Relaxed structures: V2Pd3

A uniaxial stress strained V2Pd3 along [110]. Positive strain is tensile. Indices refer to the conventional cell of the ordered crystal (I4/mmm). On the cubic axes of the simpler crystal in which V and Pd aren't told apart, [110] is of the type <100>. The atoms and the rest of the lattice relaxed, so that the only stress is the imposed one.

V2Pd3 (I4/mmm), relaxed in r2SCAN (VASP):
{"group": "I4/mmm", "cell": {"a": 2.702, "c": 19.361}, "sites": [["Pd", "2a", 0, 0, 0], ["Pd", "4e", 0, 0, 0.1947], ["V", "4e", 0, 0, 0.4002]]}

V2Pd3 (I4/mmm), relaxed in PBEsol (VASP):
{"group": "I4/mmm", "cell": {"a": 2.682, "c": 19.171}, "sites": [["Pd", "2a", 0, 0, 0], ["Pd", "4e", 0, 0, 0.1951], ["V", "4e", 0, 0, 0.3999]]}

V2Pd3 (I4/mmm), -3% uniaxial strain along [110], relaxed in r2SCAN (VASP):
{"group": "Fmmm", "cell": {"a": 3.706, "b": 3.889, "c": 19.522}, "sites": [["Pd", "4a", 0, 0, 0], ["Pd", "8i", 0, 0, 0.1948], ["V", "8i", 0, 0, 0.4004]]}

V2Pd3 (I4/mmm), -3% uniaxial strain along [110], relaxed in PBEsol (VASP):
{"group": "Fmmm", "cell": {"a": 3.679, "b": 3.854, "c": 19.344}, "sites": [["Pd", "4b", 0, 0, 0.5], ["Pd", "8i", 0, 0, 0.3048], ["V", "8i", 0, 0, 0.0999]]}

V2Pd3 (I4/mmm), -1.5% uniaxial strain along [110], relaxed in r2SCAN (VASP):
{"group": "Fmmm", "cell": {"a": 3.763, "b": 3.855, "c": 19.433}, "sites": [["Pd", "4b", 0, 0, 0.5], ["Pd", "8i", 0, 0, 0.3052], ["V", "8i", 0, 0, 0.0997]]}

V2Pd3 (I4/mmm), -1.5% uniaxial strain along [110], relaxed in PBEsol (VASP):
{"group": "Fmmm", "cell": {"a": 3.736, "b": 3.824, "c": 19.25}, "sites": [["Pd", "4a", 0, 0, 0], ["Pd", "8i", 0, 0, 0.1952], ["V", "8i", 0, 0, 0.4]]}

V2Pd3 (I4/mmm), +1.5% uniaxial strain along [110], relaxed in r2SCAN (VASP):
{"group": "Fmmm", "cell": {"a": 3.786, "b": 3.878, "c": 19.308}, "sites": [["Pd", "4a", 0, 0, 0], ["Pd", "8i", 0, 0, 0.1947], ["V", "8i", 0, 0, 0.4001]]}

V2Pd3 (I4/mmm), +1.5% uniaxial strain along [110], relaxed in PBEsol (VASP):
{"group": "Fmmm", "cell": {"a": 3.763, "b": 3.85, "c": 19.107}, "sites": [["Pd", "4a", 0, 0, 0], ["Pd", "8i", 0, 0, 0.1951], ["V", "8i", 0, 0, 0.3998]]}

V2Pd3 (I4/mmm), +3% uniaxial strain along [110], relaxed in r2SCAN (VASP):
{"group": "Fmmm", "cell": {"a": 3.751, "b": 3.935, "c": 19.274}, "sites": [["Pd", "4a", 0, 0, 0], ["Pd", "8i", 0, 0, 0.1946], ["V", "8i", 0, 0, 0.4001]]}

V2Pd3 (I4/mmm), +3% uniaxial strain along [110], relaxed in PBEsol (VASP):
{"group": "Fmmm", "cell": {"a": 3.732, "b": 3.907, "c": 19.061}, "sites": [["Pd", "4a", 0, 0, 0], ["Pd", "8i", 0, 0, 0.195], ["V", "8i", 0, 0, 0.3997]]}

V2Pd3 (I4/mmm), +3% uniaxial strain along [110], other dimensions held, relaxed in r2SCAN (VASP):
{"group": "Fmmm", "cell": {"a": 3.821, "b": 3.935, "c": 19.364}, "sites": [["Pd", "4a", 0, 0, 0], ["Pd", "8i", 0, 0, 0.1942], ["V", "8i", 0, 0, 0.4]]}

V2Pd3 (I4/mmm), +3% uniaxial strain along [110], other dimensions held, relaxed in PBEsol (VASP):
{"group": "Fmmm", "cell": {"a": 3.793, "b": 3.907, "c": 19.17}, "sites": [["Pd", "4a", 0, 0, 0], ["Pd", "8i", 0, 0, 0.1947], ["V", "8i", 0, 0, 0.3997]]}
